Relaxed structures: In2BiTe3

Films of In2BiTe3 with (10-10) faces were cut to different thicknesses. Each has the bulk's composition, and bare surfaces. Indices refer to the conventional cell of the ordered crystal (P-3m1). On the cubic axes of the simpler crystal in which In and Bi aren't told apart, (10-10) is of the type {211}. The in-plane lattice was held at the bulk's, and all atoms relaxed.

The (10-10) surface of In2BiTe3 (P-3m1), 3.8 Å film, relaxed in PBEsol (GPAW):
6
Lattice="4.4136 0 0 0 10.93 0 0 0 15.5552" pbc="T T F"
Te 0 1.139 5.949
In 0 3.709 6.93
Bi 2.207 0 7.778
Te 2.207 5.465 7.778
In 0 7.221 8.625
Te 0 9.791 9.606

The (10-10) surface of In2BiTe3 (P-3m1), 7.7 Å film, relaxed in PBEsol (GPAW):
12
Lattice="4.4136 0 0 0 10.93 0 0 0 19.3879" pbc="T T F"
In 0 7.136 6.593
Te 0 2.125 6.667
Bi 2.207 0.405 7.716
Te 2.207 5.448 7.827
Te 0 9.155 8.981
In 0 3.681 9.192
In 2.207 7.249 10.195
Te 2.207 1.775 10.407
Te 0 5.482 11.561
Bi 0 10.525 11.672
Te 2.207 8.805 12.721
In 2.207 3.794 12.794

The (10-10) surface of In2BiTe3 (P-3m1), 11.5 Å film, relaxed in PBEsol (GPAW):
18
Lattice="4.4136 0 0 0 10.93 0 0 0 23.2207" pbc="T T F"
In 0 7.377 6.598
Te 0 2.11 6.762
Bi 2.207 0.303 7.745
Te 2.207 5.608 7.934
In 0 3.844 9.085
Te 0 9.199 9.071
In 2.207 7.298 10.347
Te 2.207 1.888 10.383
Bi 0 0 11.61
Te 0 5.465 11.61
Te 2.207 9.042 12.838
In 2.207 3.633 12.874
Te 0 1.731 14.149
In 0 7.086 14.136
Te 2.207 5.322 15.286
Bi 2.207 10.628 15.476
Te 0 8.82 16.459
In 0 3.553 16.622

The (10-10) surface of In2BiTe3 (P-3m1), 15.3 Å film, relaxed in PBEsol (GPAW):
24
Lattice="4.4136 0 0 0 10.93 0 0 0 27.0535" pbc="T T F"
In 0 7.301 6.6
Te 0 2.028 6.714
Bi 2.207 0.322 7.795
Te 2.207 5.511 7.824
In 0 3.802 9.074
Te 0 9.144 9.098
In 2.207 7.279 10.247
Te 2.207 1.896 10.439
Te 0 5.532 11.66
Bi 0 10.891 11.653
In 2.207 3.794 12.859
Te 2.207 9.052 12.918
Te 0 1.878 14.135
In 0 7.136 14.195
Bi 2.207 0.039 15.4
Te 2.207 5.398 15.393
Te 0 9.034 16.614
In 0 3.651 16.806
Te 2.207 1.786 17.955
In 2.207 7.128 17.979
Te 0 5.419 19.229
Bi 0 10.608 19.258
Te 2.207 8.902 20.339
In 2.207 3.629 20.453
